Orthorhombic HfFeAl from first principles

The starting structure is Materials Project mp-1224642.

Method
VASP relaxed the atoms and the lattice in PBE, with PBE PAW potentials (Al, Fe_pv, Hf_pv), a 520 eV cutoff, Gaussian smearing of 0.1 eV and 3×6×6 k-points along the computed cell's own vectors. The spins are collinear and spin–orbit coupling is left out, so no moment has an orbital part. An atom's moment is the part within a sphere round it, so the atoms' moments needn't add up to the cell's. In a test, such moments on V to Ni lay typically 0.2 to 0.4 μB from measured ordered moments. In a test, a search of spin orders like the one below ended with antiparallel spins for three in four known antiferromagnets, and with parallel ones for seven in eight ferromagnets.

Computing times, on virtual CPUs of a shared Intel Xeon server
Method | k-points | Work | Runs | Total CPU time
PBE (VASP) | 3×6×6 | 1 cell of 12 atoms, relaxed | 7 | 5.8 h
A total includes any relaxation, mostly from another method's geometry, and further runs for band edges, spin states, other properties or references, whose cells and meshes can differ.

The PBE formation energy is against the pure elements, each relaxed by the same method, and has no fitted corrections. In a test on known compounds, such values lay typically 0.05 eV per atom from measured enthalpies, and over 0.18 in one case of ten. It doesn't show whether the crystal is stable against other compounds.

Results
Property | Method and value
Net spin moment of the 12-atom cell | PBE gives 4.91 μB
Formation energy | PBE gives −0.424 eV/atom
Volume | PBE gives 15.52 Å³ per atom

In PBE the state given has parallel spins, and no gap or one of under 0.1 eV. Its spins started with sizes of 3 μB on Fe. The crystal was first relaxed from a start with parallel spins, and two other patterns of signs were then tried at that geometry. The first state is the one given. The nearest other had antiparallel spins that cancel, and lay 2 meV per atom of Fe above it. So small a difference leaves the true order open. The relaxation kept the symmetry of the atoms and their starting spins. Any distortions of under 0.02 Å were then averaged out.

Structure
The crystal is orthorhombic, Amm2 (No. 38), with a = 8.286 Å, b = 5.121 Å, c = 8.779 Å. These and the sites are of the conventional cell, and the computed one has 12 atoms.

Element | Site | Position | Spin moment in PBE (μB)
Al | 4c | 0.2389, 0, 0.9935 | −0.02
Al | 4e | 1/2, 0.2557, 0.0893 | −0.01
Fe | 2b | 1/2, 0, 0.8342 | 1.50
Fe | 4d | 0, 0.2378, 0.4102 | 1.57
Fe | 2a | 0, 0, 0.1697 | 1.78
Hf | 4c | 0.3012, 0, 0.3351 | −0.20
Hf | 4c | 0.1766, 0, 0.6702 | −0.31